Relaxed structures: Sn3Ge2Si

In Sn3Ge2Si, one Sn atom in 12 (next to 3 Ge and 1 Sn) was replaced by Al, As or Bi. All runs used one cell of 24 atoms, in which the atoms and the lattice relaxed.

Sn3Ge2Si (P3m1), relaxed in PBE (GPAW):
{"group": "P3m1", "cell": {"a": 4.355, "c": 10.656}, "sites": [["Ge", "1a", 0, 0, 0.4903], ["Ge", "1c", "2/3", "1/3", 0.8271], ["Si", "1a", 0, 0, 0.2621], ["Sn", "1b", "1/3", "2/3", 0.1823], ["Sn", "1b", "1/3", "2/3", 0.9126], ["Sn", "1c", "2/3", "1/3", 0.5756]]}

Al substituting for Sn (next to 3 Ge and 1 Sn) in Sn3Ge2Si (P3m1), 1 in 12, relaxed in PBE (GPAW):
{"group": "P3m1", "cell": {"a": 8.643, "c": 10.623}, "sites": [["Al", "1a", 0, 0, 0.0881], ["Ge", "1b", "1/3", "2/3", 0.5091], ["Ge", "1c", "2/3", "1/3", 0.1707], ["Ge", "3d", 0.1586, 0.3172, 0.168], ["Ge", "3d", 0.3321, 0.166, 0.5111], ["Si", "1b", "1/3", "2/3", 0.7376], ["Si", "3d", 0.3292, 0.1646, 0.7394], ["Sn", "1a", 0, 0, 0.8312], ["Sn", "1c", "2/3", "1/3", 0.4227], ["Sn", "3d", 0.0051, 0.5025, 0.09], ["Sn", "3d", 0.1666, 0.3332, 0.4191], ["Sn", "3d", 0.5006, 0.0011, 0.8193]]}

As substituting for Sn (next to 3 Ge and 1 Sn) in Sn3Ge2Si (P3m1), 1 in 12, relaxed in PBE (GPAW):
{"group": "P3m1", "cell": {"a": 8.702, "c": 10.601}, "sites": [["As", "1a", 0, 0, 0.0878], ["Ge", "1b", "1/3", "2/3", 0.5021], ["Ge", "1c", "2/3", "1/3", 0.1756], ["Ge", "3d", 0.1628, 0.3256, 0.1691], ["Ge", "3d", 0.3314, 0.1657, 0.5121], ["Si", "1b", "1/3", "2/3", 0.7333], ["Si", "3d", 0.3331, 0.1666, 0.7417], ["Sn", "1a", 0, 0, 0.8251], ["Sn", "1c", "2/3", "1/3", 0.4293], ["Sn", "3d", 0.0016, 0.5008, 0.8167], ["Sn", "3d", 0.1649, 0.3298, 0.4228], ["Sn", "3d", 0.5008, 0.0017, 0.0864]]}

Bi substituting for Sn (next to 3 Ge and 1 Sn) in Sn3Ge2Si (P3m1), 1 in 12, relaxed in PBE (GPAW):
{"group": "P3m1", "cell": {"a": 8.764, "c": 10.735}, "sites": [["Bi", "1a", 0, 0, 0.0871], ["Ge", "1b", "1/3", "2/3", 0.5116], ["Ge", "1c", "2/3", "1/3", 0.1747], ["Ge", "3d", 0.173, 0.3461, 0.1769], ["Ge", "3d", 0.3342, 0.1671, 0.5092], ["Si", "1b", "1/3", "2/3", 0.7386], ["Si", "3d", 0.336, 0.168, 0.7366], ["Sn", "1a", 0, 0, 0.8068], ["Sn", "1c", "2/3", "1/3", 0.4248], ["Sn", "3d", 0.0007, 0.5004, 0.8166], ["Sn", "3d", 0.167, 0.334, 0.4275], ["Sn", "3d", 0.5015, 0.003, 0.0854]]}
